MgCd4S5 (Imm2)

This crystal was derived from MgCd4Te5 (Imm2; itself made from CdTe by substitution) by replacing Te by S.

r2SCAN: meta-GGA DFT (our DFT code), gave the structure
HSE06: hybrid DFT (our DFT code), at the r2SCAN geometry
PBEsol: plane-wave DFT (our DFT code), relaxed for itself
PET-OMat-S: machine-learned potential, relaxed for itself

Computing times, on virtual CPUs of a shared AMD EPYC server
Method | k-points | One run
r2SCAN (our DFT code) | 5×5×5 | 78 s on 1 CPU
PBEsol (our DFT code) | 5×5×5 | 51 s on 1 CPU
r2SCAN+D3(BJ) (our DFT code) | 5×5×5 | 45 s on 1 CPU
PBE0 (VASP) | 3×3×3 | not given
HSE06 (our DFT code) | 3×3×3 | 80 s on 1 CPU
PET-OMat-S | n/a | under 1 s on 1 CPU
One run is the wall time to compute the 10-atom cell from scratch, at fixed geometry with those k-points, plus any analysis of its bands, orbitals and charges, which differs between methods.

The formation energy's elemental references include the S8 molecule.

The crystal is orthorhombic, Imm2 (No. 44), with a = 4.129 Å, b = 20.633 Å, c = 5.824 Å. Its sites are Mg 2b (0, 1/2, 0.002); Cd 4d (0, 0.0980, 0.000), 4d (0, 0.3014, 0.999); S 4d (0, 0.4037, 0.755), 2a (0, 0, 0.733), 4d (0, 0.1997, 0.754). Mg has 4 S at 2.45 to 2.46 Å; Cd has 4 S at 2.54 to 2.55 Å.

Property | r2SCAN | HSE06 | PBEsol | PET-OMat-S
Band gap (eV) | 1.89 | 2.46 | 1.35 | n/a
Formation energy (eV/atom) | −0.992 | n/a | −0.799 | −0.801
Volume per atom (Å³) | 24.81 | n/a | 24.25 | 25.50
Mean static permittivity | 8.4 | n/a | 9.0 | n/a
Bulk modulus (GPa) | n/a | n/a | n/a | 54
Harmonic-mean electron mass (m_e) | 0.189 | n/a | 0.152 | n/a

In r2SCAN the gap is direct; the valence edge is mainly S p; the conduction edge is mainly Cd s and S s. PBE0 typically makes a semiconductor's gap 0.5 eV too wide. The hybrid PBE0 in the program VASP disagrees on the band gap, giving 3.13 eV.

At 0 K, r2SCAN finds no imaginary vibration at the zone centre.